Relaxed structures: Sc2Pt5Ge

In Sc2Pt5Ge, one Sc atom in 8 was replaced by Zr, Lu or Hf. All runs used one cell of 32 atoms, in which the atoms and the lattice relaxed.

Sc2Pt5Ge (Pbam), relaxed in r2SCAN+D3(BJ):
{"group": "Pbam", "cell": {"a": 5.621, "b": 11.221, "c": 3.984}, "sites": [["Ge", "2d", 0, 0.5, 0.5], ["Pt", "2b", 0, 0, 0.5], ["Pt", "4g", 0.2147, 0.3867, 0], ["Pt", "4h", 0.0359, 0.7478, 0.5], ["Sc", "4g", 0.2103, 0.1367, 0]]}

Zr substituting for Sc in Sc2Pt5Ge (Pbam), 1 in 8, relaxed in r2SCAN:
32
Lattice="-5.667 -0.0973 -3.9915 5.667 0.0973 -3.9915 -0.1953 -11.3624 0" pbc="T T T"
Pt -0.289 -8.486 -5.997
Pt 2.534 -8.464 -5.988
Ge -0.095 -5.667 -5.983
Pt 2.733 -5.626 -5.987
Pt -2.72 -2.887 -5.987
Pt 0.103 -2.876 -5.983
Pt -0.027 -0.002 -5.986
Ge 2.819 -0.002 -5.967
Pt -1.681 -10.001 -3.991
Zr -4.54 -9.938 -3.991
Pt 3.96 -9.935 -3.991
Sc 1.104 -9.806 -3.991
Sc -1.753 -7.237 -3.991
Sc 3.92 -7.143 -3.991
Pt -4.561 -7.048 -3.991
Pt 1.106 -6.936 -3.991
Pt -1.296 -4.419 -3.991
Pt 4.373 -4.326 -3.991
Sc -4.106 -4.208 -3.991
Sc 1.562 -4.097 -3.991
Sc -1.304 -1.553 -3.991
Sc 4.379 -1.464 -3.991
Pt -4.184 -1.437 -3.991
Pt 1.501 -1.309 -3.991
Pt -0.289 -8.486 -1.986
Pt 2.534 -8.464 -1.995
Ge -0.095 -5.667 -2
Pt 2.733 -5.626 -1.996
Pt -2.72 -2.887 -1.996
Pt 0.103 -2.876 -2
Pt -0.027 -0.002 -1.997
Ge 2.819 -0.002 -2.016

Zr substituting for Sc in Sc2Pt5Ge (Pbam), 1 in 8, relaxed in PBEsol:
32
Lattice="-5.6253 -0.0523 -3.9599 5.6253 0.0523 -3.9599 -0.1043 -11.3168 0" pbc="T T T"
Pt -0.181 -8.465 -5.948
Pt 2.626 -8.451 -5.94
Ge -0.055 -5.644 -5.936
Pt 2.756 -5.627 -5.94
Pt -2.723 -2.854 -5.941
Pt 0.084 -2.852 -5.936
Pt -0.019 -0.003 -5.938
Ge 2.81 -0.012 -5.921
Zr -4.401 -9.873 -3.96
Pt -1.569 -9.942 -3.96
Pt 4.035 -9.915 -3.96
Sc 1.203 -9.792 -3.96
Sc -1.629 -7.177 -3.96
Sc 4.004 -7.126 -3.96
Pt -4.414 -7.027 -3.96
Pt 1.209 -6.963 -3.96
Pt -1.311 -4.348 -3.96
Pt 4.315 -4.298 -3.96
Sc -4.099 -4.178 -3.96
Sc 1.527 -4.116 -3.96
Sc -1.314 -1.527 -3.96
Sc 4.326 -1.48 -3.96
Pt -4.164 -1.413 -3.96
Pt 1.475 -1.336 -3.96
Pt -0.181 -8.465 -1.971
Pt 2.626 -8.451 -1.98
Ge -0.055 -5.644 -1.984
Pt 2.756 -5.627 -1.98
Pt -2.723 -2.854 -1.979
Pt 0.084 -2.852 -1.984
Pt -0.019 -0.003 -1.982
Ge 2.81 -0.012 -1.999

Zr substituting for Sc in Sc2Pt5Ge (Pbam), 1 in 8, relaxed in r2SCAN+D3(BJ):
32
Lattice="-5.6374 -0.0854 -3.9717 5.6374 0.0854 -3.9717 -0.1717 -11.2929 0" pbc="T T T"
Pt -0.271 -8.433 -5.966
Pt 2.539 -8.421 -5.957
Ge -0.083 -5.634 -5.954
Pt 2.73 -5.597 -5.958
Pt -2.703 -2.859 -5.958
Pt 0.106 -2.859 -5.953
Pt -0.024 -0.004 -5.955
Ge 2.813 0.001 -5.938
Zr -4.5 -9.87 -3.972
Pt -1.659 -9.946 -3.972
Pt 3.951 -9.89 -3.972
Sc 1.116 -9.752 -3.972
Sc -1.724 -7.186 -3.972
Sc 3.921 -7.104 -3.972
Pt -4.519 -6.998 -3.972
Pt 1.119 -6.9 -3.972
Pt -1.287 -4.386 -3.972
Pt 4.352 -4.305 -3.972
Sc -4.084 -4.178 -3.972
Sc 1.555 -4.079 -3.972
Sc -1.295 -1.54 -3.972
Sc 4.358 -1.463 -3.972
Pt -4.153 -1.417 -3.972
Pt 1.501 -1.301 -3.972
Pt -0.271 -8.433 -1.978
Pt 2.539 -8.421 -1.986
Ge -0.083 -5.634 -1.99
Pt 2.73 -5.597 -1.986
Pt -2.703 -2.859 -1.985
Pt 0.106 -2.859 -1.99
Pt -0.024 -0.004 -1.988
Ge 2.813 0.001 -2.005

Zr substituting for Sc in Sc2Pt5Ge (Pbam), 1 in 8, relaxed in HSE06:
32
Lattice="-5.6493 -0.1379 -4.0311 5.6493 0.1379 -4.0311 -0.278 -11.2491 0" pbc="T T T"
Pt -0.488 -8.407 -6.054
Ge -2.804 -0.101 -6.059
Pt 2.327 -8.375 -6.049
Ge -0.131 -5.601 -6.043
Pt 2.677 -5.55 -6.048
Pt -2.605 -2.868 -6.048
Pt 0.214 -2.846 -6.044
Pt -0.003 -0.001 -6.047
Pt -1.924 -10.038 -4.031
Pt 3.732 -9.896 -4.031
Zr -4.757 -9.797 -4.031
Sc 0.89 -9.655 -4.031
Sc -1.917 -7.224 -4.031
Sc 3.739 -7.076 -4.031
Pt -4.729 -6.939 -4.031
Pt 0.931 -6.801 -4.031
Pt -1.225 -4.459 -4.031
Pt 4.431 -4.317 -4.031
Sc -4.022 -4.151 -4.031
Sc 1.629 -4.009 -4.031
Sc -1.165 -1.612 -4.031
Sc 4.492 -1.466 -4.031
Pt -4.01 -1.344 -4.031
Pt 1.639 -1.203 -4.031
Pt -0.488 -8.407 -2.008
Pt 2.327 -8.375 -2.014
Ge -0.131 -5.601 -2.019
Pt 2.677 -5.55 -2.014
Pt -2.605 -2.868 -2.014
Pt 0.214 -2.846 -2.018
Ge -2.804 -0.101 -2.004
Pt -0.003 -0.001 -2.015

Lu substituting for Sc in Sc2Pt5Ge (Pbam), 1 in 8, relaxed in r2SCAN:
32
Lattice="-5.6646 -0.1068 -4.0208 5.6646 0.1068 -4.0208 -0.2133 -11.3162 0" pbc="T T T"
Pt -0.362 -8.424 -6.003
Pt 2.484 -8.412 -6.007
Ge -0.108 -5.647 -6.026
Pt 2.73 -5.592 -6.027
Pt -2.684 -2.875 -6.031
Pt 0.137 -2.876 -6.023
Pt -0.028 -0.028 -6.014
Ge 2.848 0.013 -5.999
Pt -1.721 -9.999 -4.021
Lu -4.606 -9.878 -4.021
Pt 3.864 -9.933 -4.021
Sc 1.042 -9.753 -4.021
Sc -1.814 -7.226 -4.021
Sc 3.877 -7.135 -4.021
Pt -4.609 -6.959 -4.021
Pt 1.067 -6.869 -4.021
Pt -1.277 -4.423 -4.021
Pt 4.394 -4.328 -4.021
Sc -4.078 -4.186 -4.021
Sc 1.591 -4.07 -4.021
Sc -1.264 -1.56 -4.021
Sc 4.424 -1.48 -4.021
Pt -4.134 -1.444 -4.021
Pt 1.549 -1.29 -4.021
Pt -0.362 -8.424 -2.039
Pt 2.484 -8.412 -2.035
Ge -0.108 -5.647 -2.016
Pt 2.73 -5.592 -2.015
Pt -2.684 -2.875 -2.011
Pt 0.137 -2.876 -2.019
Pt -0.028 -0.028 -2.027
Ge 2.848 0.013 -2.042

Lu substituting for Sc in Sc2Pt5Ge (Pbam), 1 in 8, relaxed in PBEsol:
32
Lattice="-5.634 -0.088 -3.9787 5.634 0.088 -3.9787 -0.1754 -11.2786 0" pbc="T T T"
Ge -0.09 -5.629 -5.964
Pt -2.703 -2.865 -5.968
Pt 0.103 -2.858 -5.959
Pt -0.026 -0.027 -5.952
Pt -0.289 -8.405 -5.946
Pt 2.541 -8.386 -5.945
Ge 2.831 0.008 -5.933
Lu -4.5 -9.855 -3.979
Pt -1.633 -9.93 -3.979
Pt 3.929 -9.875 -3.979
Sc 1.114 -9.744 -3.979
Sc -1.734 -7.18 -3.979
Sc 3.921 -7.102 -3.979
Pt -4.515 -6.959 -3.979
Pt 1.125 -6.885 -3.979
Pt -1.3 -4.37 -3.979
Pt 4.34 -4.293 -3.979
Sc -4.087 -4.177 -3.979
Sc 1.551 -4.081 -3.979
Pt -4.154 -1.457 -3.979
Sc -1.3 -1.529 -3.979
Sc 4.361 -1.469 -3.979
Pt 1.497 -1.326 -3.979
Pt -0.289 -8.405 -2.011
Pt 2.541 -8.386 -2.013
Pt -2.901 -5.671 -1.987
Ge -0.09 -5.629 -1.994
Pt 2.733 -5.583 -1.992
Pt -2.703 -2.865 -1.989
Pt 0.103 -2.858 -1.998
Pt -0.026 -0.027 -2.006
Ge 2.831 0.008 -2.024

Lu substituting for Sc in Sc2Pt5Ge (Pbam), 1 in 8, relaxed in r2SCAN+D3(BJ):
32
Lattice="-5.6345 -0.0913 -3.9983 5.6345 0.0913 -3.9983 -0.1825 -11.2521 0" pbc="T T T"
Pt -0.339 -8.378 -5.969
Pt 2.492 -8.376 -5.973
Ge -0.093 -5.616 -5.992
Pt 2.73 -5.568 -5.994
Pt 0.145 -2.86 -5.991
Pt -2.662 -2.848 -5.998
Pt -0.026 -0.027 -5.98
Ge 2.835 0.01 -5.97
Pt -1.697 -9.948 -3.998
Pt 3.865 -9.891 -3.998
Lu -4.562 -9.809 -3.998
Sc 1.06 -9.704 -3.998
Sc -1.78 -7.178 -3.998
Sc 3.88 -7.1 -3.998
Pt -4.563 -6.913 -3.998
Pt 1.083 -6.84 -3.998
Pt -1.262 -4.391 -3.998
Pt 4.378 -4.309 -3.998
Sc -4.051 -4.153 -3.998
Sc 1.587 -4.055 -3.998
Sc -1.25 -1.55 -3.998
Sc 4.405 -1.48 -3.998
Pt -4.098 -1.416 -3.998
Pt 1.55 -1.284 -3.998
Pt -0.339 -8.378 -2.028
Pt 2.492 -8.376 -2.023
Ge -0.093 -5.616 -2.004
Pt 2.73 -5.568 -2.003
Pt 0.145 -2.86 -2.006
Pt -2.662 -2.848 -1.999
Pt -0.026 -0.027 -2.016
Ge 2.835 0.01 -2.026

Lu substituting for Sc in Sc2Pt5Ge (Pbam), 1 in 8, relaxed in HSE06:
32
Lattice="-5.6539 -0.1288 -4.0378 5.6539 0.1288 -4.0378 -0.2579 -11.2609 0" pbc="T T T"
Ge -0.133 -5.623 -6.051
Pt 2.702 -5.552 -6.051
Pt -2.608 -2.864 -6.057
Pt 0.208 -2.862 -6.055
Ge -2.796 -0.108 -6.073
Pt -0.481 -8.38 -6.013
Pt 2.364 -8.363 -6.03
Pt -0.024 -0.03 -6.037
Pt -1.863 -10.027 -4.038
Pt 3.712 -9.93 -4.038
Lu -4.737 -9.803 -4.038
Sc 0.916 -9.673 -4.038
Sc -1.909 -7.217 -4.038
Sc 3.777 -7.108 -4.038
Pt -4.694 -6.893 -4.038
Pt 0.975 -6.794 -4.038
Pt -1.227 -4.447 -4.038
Pt 4.431 -4.326 -4.038
Sc -4.023 -4.156 -4.038
Sc 1.633 -4.019 -4.038
Sc -1.17 -1.603 -4.038
Sc 4.493 -1.484 -4.038
Pt -4.025 -1.389 -4.038
Pt 1.638 -1.219 -4.038
Pt -0.481 -8.38 -2.062
Pt 2.364 -8.363 -2.045
Ge -0.133 -5.623 -2.025
Pt 2.702 -5.552 -2.025
Pt -2.608 -2.864 -2.018
Pt 0.208 -2.862 -2.021
Ge -2.796 -0.108 -2.003
Pt -0.024 -0.03 -2.038

Hf substituting for Sc in Sc2Pt5Ge (Pbam), 1 in 8, relaxed in r2SCAN:
32
Lattice="-5.6589 -0.038 -3.9925 5.6589 0.038 -3.9925 -0.0761 -11.3589 0" pbc="T T T"
Pt -0.078 -11.355 -5.991
Pt -0.205 -8.497 -5.997
Pt 2.617 -8.511 -5.994
Ge -0.039 -5.668 -5.987
Pt 2.784 -5.657 -5.99
Pt 0.134 -2.865 -5.989
Pt -2.692 -2.847 -5.989
Ge 2.837 -0.009 -5.975
Pt -1.626 -10.03 -3.992
Pt 4.043 -9.99 -3.992
Hf -4.471 -9.859 -3.992
Sc 1.184 -9.817 -3.992
Sc -1.658 -7.218 -3.992
Sc 4.004 -7.176 -3.992
Pt -4.46 -7.023 -3.992
Pt 1.195 -6.979 -3.992
Pt -1.273 -4.387 -3.992
Pt 4.385 -4.347 -3.992
Sc -4.078 -4.163 -3.992
Sc 1.58 -4.123 -3.992
Sc -1.262 -1.555 -3.992
Sc 4.404 -1.513 -3.992
Pt -4.12 -1.35 -3.992
Pt 1.537 -1.318 -3.992
Pt -0.078 -11.355 -1.994
Pt -0.205 -8.497 -1.988
Pt 2.617 -8.511 -1.991
Ge -0.039 -5.668 -1.998
Pt 2.784 -5.657 -1.995
Pt 0.134 -2.865 -1.996
Pt -2.692 -2.847 -1.996
Ge 2.837 -0.009 -2.01

Hf substituting for Sc in Sc2Pt5Ge (Pbam), 1 in 8, relaxed in PBEsol:
32
Lattice="-5.6215 -0.0262 -3.9603 5.6215 0.0262 -3.9603 -0.0523 -11.3109 0" pbc="T T T"
Pt -0.056 -11.309 -5.941
Pt -0.148 -8.468 -5.947
Pt 2.658 -8.473 -5.943
Ge -0.029 -5.644 -5.938
Pt 2.778 -5.639 -5.941
Pt -2.708 -2.835 -5.941
Pt 0.1 -2.845 -5.94
Ge 2.818 -0.015 -5.925
Pt -1.552 -9.957 -3.96
Pt 4.072 -9.934 -3.96
Hf -4.381 -9.826 -3.96
Sc 1.235 -9.794 -3.96
Sc -1.588 -7.165 -3.96
Sc 4.037 -7.136 -3.96
Pt -4.37 -7.014 -3.96
Pt 1.248 -6.982 -3.96
Pt -1.302 -4.332 -3.96
Pt 4.319 -4.305 -3.96
Sc -4.087 -4.156 -3.96
Sc 1.534 -4.127 -3.96
Sc -1.29 -1.528 -3.96
Sc 4.34 -1.501 -3.96
Pt -4.13 -1.366 -3.96
Pt 1.493 -1.341 -3.96
Pt -0.056 -11.309 -1.98
Pt -0.148 -8.468 -1.974
Pt 2.658 -8.473 -1.977
Ge -0.029 -5.644 -1.982
Pt 2.778 -5.639 -1.979
Pt -2.708 -2.835 -1.98
Pt 0.1 -2.845 -1.981
Ge 2.818 -0.015 -1.995

Hf substituting for Sc in Sc2Pt5Ge (Pbam), 1 in 8, relaxed in r2SCAN+D3(BJ):
32
Lattice="-5.6304 -0.0393 -3.9711 5.6304 0.0393 -3.9711 -0.0789 -11.2899 0" pbc="T T T"
Pt -0.081 -11.288 -5.957
Pt 2.599 -8.459 -5.96
Pt -0.21 -8.442 -5.963
Ge -0.041 -5.635 -5.955
Pt 2.77 -5.622 -5.957
Pt 0.135 -2.851 -5.956
Pt -2.676 -2.828 -5.957
Ge 2.824 -0.007 -5.943
Pt -1.622 -9.974 -3.971
Pt 4.015 -9.934 -3.971
Hf -4.452 -9.802 -3.971
Sc 1.174 -9.759 -3.971
Sc -1.653 -7.173 -3.971
Sc 3.981 -7.13 -3.971
Pt -4.444 -6.975 -3.971
Pt 1.184 -6.931 -3.971
Pt -1.265 -4.363 -3.971
Pt 4.364 -4.322 -3.971
Sc -4.058 -4.141 -3.971
Sc 1.572 -4.1 -3.971
Sc -1.256 -1.544 -3.971
Sc 4.382 -1.501 -3.971
Pt -4.098 -1.343 -3.971
Pt 1.532 -1.308 -3.971
Pt -0.081 -11.288 -1.985
Pt 2.599 -8.459 -1.982
Pt -0.21 -8.442 -1.979
Ge -0.041 -5.635 -1.988
Pt 2.77 -5.622 -1.985
Pt 0.135 -2.851 -1.986
Pt -2.676 -2.828 -1.985
Ge 2.824 -0.007 -1.999

Hf substituting for Sc in Sc2Pt5Ge (Pbam), 1 in 8, relaxed in HSE06:
32
Lattice="-5.6445 -0.1341 -4.0426 5.6445 0.1341 -4.0426 -0.2698 -11.2224 0" pbc="T T T"
Pt -0.499 -8.392 -6.075
Pt 2.317 -8.367 -6.069
Ge -0.126 -5.588 -6.061
Pt 2.673 -5.539 -6.066
Pt -2.589 -2.856 -6.065
Pt 0.231 -2.834 -6.061
Ge -2.797 -0.096 -6.078
Pt 0.004 0.001 -6.067
Pt -1.94 -10.034 -4.043
Pt 3.724 -9.887 -4.043
Hf -4.768 -9.759 -4.043
Sc 0.876 -9.629 -4.043
Sc -1.917 -7.208 -4.043
Sc 3.729 -7.062 -4.043
Pt -4.727 -6.922 -4.043
Pt 0.923 -6.788 -4.043
Pt -1.212 -4.453 -4.043
Pt 4.439 -4.315 -4.043
Sc -4.008 -4.132 -4.043
Sc 1.638 -4.001 -4.043
Sc -1.145 -1.613 -4.043
Sc 4.508 -1.473 -4.043
Pt -3.98 -1.309 -4.043
Pt 1.656 -1.189 -4.043
Pt -0.499 -8.392 -2.011
Pt 2.317 -8.367 -2.016
Ge -0.126 -5.588 -2.024
Pt 2.673 -5.539 -2.019
Pt -2.589 -2.856 -2.02
Pt 0.231 -2.834 -2.024
Ge -2.797 -0.096 -2.008
Pt 0.004 0.001 -2.019
